Relaxed structures: GaTe

In GaTe, one Te atom in 18 (site 3 of 3) was replaced by Cl, In or Sn. All runs used one cell of 36 atoms, in which the atoms and the lattice relaxed.

GaTe (C2/m), relaxed in r2SCAN+D3(BJ):
{"group": "C2/m", "cell": {"a": 17.743, "b": 4.086, "c": 10.604, "beta": 106.05}, "sites": [["Ga", "4i", 0.0629, 0, 0.0826], ["Ga", "4i", 0.1382, 0.5, 0.4162], ["Ga", "4i", 0.2389, 0.5, 0.302], ["Te", "4i", 0.0419, 0, 0.324], ["Te", "4i", 0.154, 0.5, 0.0528], ["Te", "4i", 0.1619, 0.5, 0.6733]]}

GaTe (C2/m), relaxed in rVV10:
{"group": "C2/m", "cell": {"a": 17.575, "b": 4.189, "c": 10.623, "beta": 103.73}, "sites": [["Ga", "4i", 0.0635, 0, 0.0816], ["Ga", "4i", 0.1358, 0.5, 0.4182], ["Ga", "4i", 0.2404, 0.5, 0.2982], ["Te", "4i", 0.0383, 0, 0.3279], ["Te", "4i", 0.1573, 0.5, 0.0479], ["Te", "4i", 0.1582, 0.5, 0.6786]]}

GaTe (C2/m), relaxed in r2SCAN+D3(BJ)-ATM:
{"group": "C2/m", "cell": {"a": 17.845, "b": 4.089, "c": 10.65, "beta": 106.4}, "sites": [["Ga", "4i", 0.0628, 0, 0.0827], ["Ga", "4i", 0.1385, 0.5, 0.4158], ["Ga", "4i", 0.2385, 0.5, 0.3024], ["Te", "4i", 0.0424, 0, 0.3234], ["Te", "4i", 0.1534, 0.5, 0.0535], ["Te", "4i", 0.1627, 0.5, 0.6724]]}

Cl substituting for Te (site 3 of 3) in GaTe (C2/m), 1 in 18, relaxed in r2SCAN+D3(BJ):
36
Lattice="-2.7783 0 10.1569 -8.8426 -6.189 0.1104 8.8426 -6.189 -0.1104" pbc="T T T"
Te 2.5 -10.315 0.525
Te 2.5 -6.189 0.525
Te 2.539 -2.063 0.53
Ga 0.826 -8.252 0.878
Ga 0.85 -4.091 0.901
Ga -7.992 -6.224 1.011
Ga 3.392 -6.197 3.039
Ga -5.451 -4.118 3.149
Ga -5.459 -8.252 3.167
Te -3.743 -2.063 3.243
Te -3.782 -10.31 3.326
Te -3.782 -6.194 3.326
Te -0.184 -8.252 3.357
Te -0.185 -4.125 3.36
Te -9.028 -6.19 3.47
Ga 1.279 -10.308 4.241
Ga 1.279 -6.196 4.241
Ga 1.27 -2.063 4.247
Ga -4.078 -10.299 5.946
Ga -4.078 -6.205 5.946
Ga -3.941 -2.063 5.893
Te 6.263 -6.139 6.723
Ga 2.7 -8.252 6.836
Te -2.579 -4.176 6.833
Te 0.994 -10.301 6.885
Te -2.644 -8.252 6.886
Te 0.994 -6.203 6.885
Te 0.971 -2.063 6.867
Ga 2.649 -4.127 7.019
Ga -6.194 -6.188 7.129
Ga 5.241 -6.103 9.185
Ga -3.602 -4.211 9.295
Cl -5.078 -2.063 9.283
Ga -3.7 -8.252 9.353
Te -5.378 -10.35 9.663
Te -5.378 -6.154 9.663

Cl substituting for Te (site 3 of 3) in GaTe (C2/m), 1 in 18, relaxed in rVV10:
36
Lattice="-2.5257 0 10.2497 -8.739 -6.3388 -0.0802 8.739 -6.3388 0.0802" pbc="T T T"
Te 2.545 -10.568 0.532
Te 2.545 -6.336 0.532
Te 2.615 -2.113 0.544
Ga 0.829 -8.452 0.902
Ga -7.851 -6.384 0.862
Ga 0.888 -4.18 0.942
Ga -5.295 -4.224 3.035
Ga -5.28 -8.452 3.061
Ga 3.444 -6.341 3.115
Te -3.563 -2.113 3.116
Te -3.574 -10.566 3.233
Te -3.574 -6.338 3.233
Te -0.208 -8.452 3.439
Te -8.929 -6.343 3.365
Te -0.19 -4.222 3.445
Ga 1.287 -10.553 4.355
Ga 1.287 -6.35 4.355
Ga 1.299 -2.113 4.367
Ga -3.706 -2.113 5.848
Ga -3.844 -10.558 5.923
Ga -3.844 -6.345 5.923
Te -2.312 -4.263 6.839
Te -2.396 -8.452 6.896
Te 6.427 -6.301 6.919
Ga 2.778 -8.452 7.019
Te 1.027 -10.545 7.067
Te 1.027 -6.358 7.067
Ga -6.004 -6.323 7.148
Te 1.037 -2.113 7.055
Ga 2.735 -4.242 7.228
Ga -3.48 -8.452 9.428
Ga -3.338 -4.307 9.375
Cl -4.871 -2.113 9.378
Ga 5.401 -6.258 9.455
Te -5.187 -10.623 9.747
Te -5.187 -6.281 9.747

In substituting for Te (site 3 of 3) in GaTe (C2/m), 1 in 18, relaxed in r2SCAN+D3(BJ):
36
Lattice="-2.5543 0 10.0358 -8.6876 -6.2234 -0.0401 8.6876 -6.2234 0.0401" pbc="T T T"
Te 2.636 -10.363 0.466
Te 2.636 -6.233 0.466
Te 2.496 -2.074 0.479
Ga 0.946 -8.298 0.784
Ga -7.825 -6.181 0.773
Ga 0.862 -4.192 0.813
Ga -5.297 -8.298 2.949
Ga -5.23 -4.145 2.942
Ga 3.458 -6.227 2.983
Te -3.538 -2.074 3.086
Te -3.604 -10.358 3.195
Te -3.604 -6.238 3.195
Te -0.072 -8.298 3.269
Te -8.787 -6.194 3.285
Te -0.099 -4.178 3.325
Ga 1.371 -10.35 4.196
Ga 1.371 -6.246 4.196
Ga 1.304 -2.074 4.198
Ga -3.888 -10.358 5.816
Ga -3.888 -6.238 5.816
Ga -3.852 -2.074 5.842
Te -2.416 -8.298 6.682
Te 1.07 -10.372 6.803
Te 1.07 -6.224 6.803
Te -2.496 -4.189 6.816
Te 0.994 -2.074 6.805
Te 6.192 -6.183 6.856
Ga -5.995 -6.255 6.996
Ga 2.693 -4.117 7.036
Ga 2.738 -8.298 7.152
Ga -3.397 -8.298 9.167
Ga 5.076 -6.086 9.344
Ga -3.612 -4.286 9.304
Te -5.176 -10.233 9.526
Te -5.176 -6.363 9.526
In -4.937 -2.074 9.754

In substituting for Te (site 3 of 3) in GaTe (C2/m), 1 in 18, relaxed in rVV10:
36
Lattice="-2.3936 0 10.2324 -8.6495 -6.3317 -0.1702 8.6495 -6.3317 0.1702" pbc="T T T"
Te 2.773 -10.519 0.443
Te 2.773 -6.366 0.443
Te 2.645 -2.111 0.524
Ga -7.732 -6.326 0.657
Ga 1.009 -8.442 0.766
Ga 0.918 -4.226 0.827
Ga -5.178 -8.442 2.943
Ga -5.167 -4.243 2.904
Ga 3.482 -6.309 3.074
Te -3.454 -10.551 3.202
Te -8.781 -6.341 3.224
Te -3.454 -6.333 3.202
Te -3.488 -2.111 3.159
Te -0.087 -8.442 3.301
Te -0.131 -4.212 3.394
Ga 1.341 -10.552 4.285
Ga 1.341 -6.332 4.285
Ga 1.329 -2.111 4.333
Ga -3.712 -10.563 5.892
Ga -3.712 -6.321 5.892
Ga -3.735 -2.111 5.977
Te -2.221 -8.442 6.769
Te -2.288 -4.244 6.932
Te 1.079 -10.569 6.951
Te 1.079 -6.316 6.951
Te 1.061 -2.111 7.01
Ga -5.869 -6.347 7.095
Te 6.361 -6.309 7.102
Ga 2.781 -4.206 7.266
Ga 2.757 -8.442 7.453
Ga -3.226 -8.442 9.316
Ga -3.442 -4.216 9.462
Ga 5.208 -6.336 9.632
Te -5.032 -10.465 9.687
Te -5.032 -6.419 9.687
In 3.367 -8.442 10.315

Sn substituting for Te (site 3 of 3) in GaTe (C2/m), 1 in 18, relaxed in r2SCAN+D3(BJ):
36
Lattice="-2.504 0 10.0595 -8.6697 -6.1934 -0.0782 8.6697 -6.1934 0.0782" pbc="T T T"
Te 2.69 -10.305 0.472
Te 2.69 -6.211 0.472
Te 2.577 -2.064 0.501
Ga -7.743 -6.156 0.726
Ga 0.976 -8.258 0.768
Ga 0.926 -4.166 0.804
Ga -5.247 -8.258 2.944
Ga -5.239 -4.139 2.933
Ga 3.431 -6.183 3.011
Te -3.573 -10.321 3.212
Te -0.077 -8.258 3.249
Te -8.774 -6.199 3.217
Te -3.573 -6.194 3.212
Te -3.597 -2.064 3.183
Te -0.105 -4.124 3.295
Ga 1.329 -10.328 4.189
Ga 1.329 -6.188 4.189
Ga 1.324 -2.064 4.214
Ga -3.827 -10.332 5.836
Ga -3.827 -6.184 5.836
Ga -3.931 -2.064 5.908
Te -2.373 -8.258 6.694
Te 1.045 -10.352 6.793
Te 1.045 -6.164 6.793
Te -2.443 -4.132 6.806
Te 1.06 -2.064 6.834
Te 6.227 -6.19 6.884
Ga -5.932 -6.204 7.025
Ga 2.737 -4.119 7.104
Ga 2.615 -8.258 7.274
Ga -3.34 -8.258 9.192
Ga -3.472 -4.183 9.329
Ga 5.198 -6.139 9.407
Te -5.077 -10.242 9.549
Te -5.077 -6.274 9.549
Sn -5.047 -2.064 9.668

Sn substituting for Te (site 3 of 3) in GaTe (C2/m), 1 in 18, relaxed in rVV10:
36
Lattice="-2.3689 0 10.1895 -8.6473 -6.3501 -0.19 8.6473 -6.3501 0.19" pbc="T T T"
Te 2.752 -10.563 0.467
Te 2.752 -6.371 0.467
Te 2.653 -2.117 0.513
Ga -7.705 -6.327 0.617
Ga 1.002 -8.467 0.777
Ga 0.943 -4.257 0.807
Ga -5.164 -8.467 2.907
Ga -5.166 -4.25 2.879
Ga 3.481 -6.333 3.069
Te -3.496 -2.117 3.124
Te -3.457 -10.586 3.187
Te -8.765 -6.358 3.178
Te -3.457 -6.348 3.187
Te -0.091 -8.467 3.315
Te -0.118 -4.225 3.368
Ga 1.337 -10.589 4.281
Ga 1.337 -6.345 4.281
Ga 1.335 -2.117 4.312
Ga -3.694 -10.603 5.872
Ga -3.694 -6.331 5.872
Ga -3.813 -2.117 5.948
Te -2.224 -8.467 6.746
Te 1.065 -10.614 6.944
Te 1.065 -6.32 6.944
Te -2.278 -4.237 6.864
Te 1.091 -2.117 6.993
Ga -5.85 -6.358 7.085
Te 6.37 -6.346 7.054
Ga 2.797 -4.226 7.275
Ga 2.666 -8.467 7.502
Ga -3.223 -8.467 9.301
Ga -3.374 -4.253 9.426
Ga 5.274 -6.33 9.616
Te -4.988 -10.511 9.67
Te -4.988 -6.423 9.67
Sn -5.017 -2.117 9.89

Sn substituting for Te (site 3 of 3) in GaTe (C2/m), 1 in 18, relaxed in r2SCAN+D3(BJ)-ATM:
36
Lattice="-2.5332 0 10.0849 -8.7073 -6.2 -0.0626 8.7073 -6.2 0.0626" pbc="T T T"
Te 2.689 -10.316 0.472
Te 2.689 -6.217 0.472
Te 2.578 -2.067 0.502
Ga -7.781 -6.163 0.742
Ga 0.975 -8.267 0.77
Ga 0.926 -4.17 0.804
Ga -5.273 -4.142 2.949
Ga -5.283 -8.267 2.962
Ga 3.435 -6.191 3.012
Te -3.608 -10.332 3.231
Te -8.81 -6.205 3.236
Te -3.608 -6.201 3.231
Te -3.629 -2.067 3.204
Te -0.075 -8.267 3.253
Te -0.103 -4.129 3.298
Ga 1.332 -10.339 4.193
Ga 1.332 -6.195 4.193
Ga 1.325 -2.067 4.219
Ga -3.857 -10.343 5.858
Ga -3.857 -6.191 5.858
Ga -3.957 -2.067 5.932
Te -2.404 -8.267 6.717
Te 1.052 -10.363 6.799
Te 1.052 -6.171 6.799
Te -2.471 -4.138 6.828
Te 1.066 -2.067 6.841
Te 6.236 -6.195 6.89
Ga -5.964 -6.21 7.048
Ga 2.744 -4.123 7.111
Ga 2.623 -8.267 7.281
Ga -3.372 -8.267 9.217
Ga 5.204 -6.147 9.415
Ga -3.503 -4.187 9.353
Te -5.109 -10.253 9.574
Te -5.109 -6.28 9.574
Sn -5.08 -2.067 9.691
